Hexagonal ZrIrAl from first principles

ZrIrAl was built from ZrNiAl (P63/mmc) by replacing Ni by Ir.

How was it computed?
Our DFT code relaxed the cell in r2SCAN, with our DFT code's soft PAW datasets, plane waves to 500 eV, Gaussian smearing of 0.1 eV. A copy was also relaxed with PBEsol (our DFT code).

Computing times, on virtual CPUs of a shared AMD EPYC server
Method | k-points | One run
r2SCAN (our DFT code) | 10×10×7 | 36 s on 1 CPU
PBEsol (our DFT code) | 10×10×7 | 22 s on 1 CPU
r2SCAN+rVV10 (VASP) | 10×10×7 | not given
SCAN+rVV10 (VASP) | 10×10×7 | not given
HSE06 (our DFT code) | 8×8×6 | 40 s on 4 CPUs
One run is the wall time to compute the 6-atom cell from scratch, at fixed geometry with those k-points, plus any analysis of its bands, orbitals and charges, which differs between methods.

A machine-learned potential finds that this structure, once disturbed, distorts and gains at least 183 meV per atom. The plasma energy is the unscreened one, from the bands' slopes on the Fermi surface, which was sampled on a fine grid of its own, and not on the k-mesh. It is not the plasmon's energy, which is shifted by transitions between bands. Among metals that have been measured, Drude fits to optical data mostly come within 10% of such values for simple and noble metals. They are up to about 40% lower for transition metals and their compounds, and lower still for strongly correlated ones. The mean over directions is a root mean square. Spin-orbit coupling can matter with Ir: in tests on metals with 5d elements, it lowered the plasma energy by 5% typically and 17% at most. The product ρλ of resistivity and mean free path follows from the Fermi surface alone, which was sampled on a fine grid of its own, and not on the k-mesh. It assumes one mean free path λ for all electrons, and gives neither ρ nor λ by itself. The smaller it is, the less resistivity a thin film's or wire's surfaces add. As a guide to real films it is rough: among metals that have been measured, fits to resistivity against thickness match it for some, and are larger for most, at times tenfold. The mean over directions is a harmonic one. Spin-orbit coupling can matter with Ir: in tests on W and Pt, it raised ρλ by 10 to 25%.

What does the calculation predict?
Method | Formation energy (eV/atom) | Volume per atom (Å³) | Drude plasma energy (mean over directions), in eV | Resistivity times mean free path, ρλ (mean over directions), in 10⁻¹⁶ Ω m²
r2SCAN | −0.787 | 17.33 | 5.42 | 12.0
PBEsol | −0.698 | 17.04 | 5.26 | 12.0

It has no band gap in r2SCAN, and the states at the Fermi level are mainly Zr d and Ir d. It has none in HSE06 either.

What is known of its stability?
At 0 K, PBEsol finds it unstable against strain.

Where are the atoms?
The crystal is hexagonal (P63/mmc). Its primitive cell in extended XYZ format, in Å:
6
Lattice="4.6501 0 0 -2.325 4.0271 0 0 0 5.5533" pbc="T T T"
Al 0 0 0
Al 0 0 2.777
Ir 0 2.685 4.165
Ir 2.325 1.342 1.388
Zr 0 2.685 1.388
Zr 2.325 1.342 4.165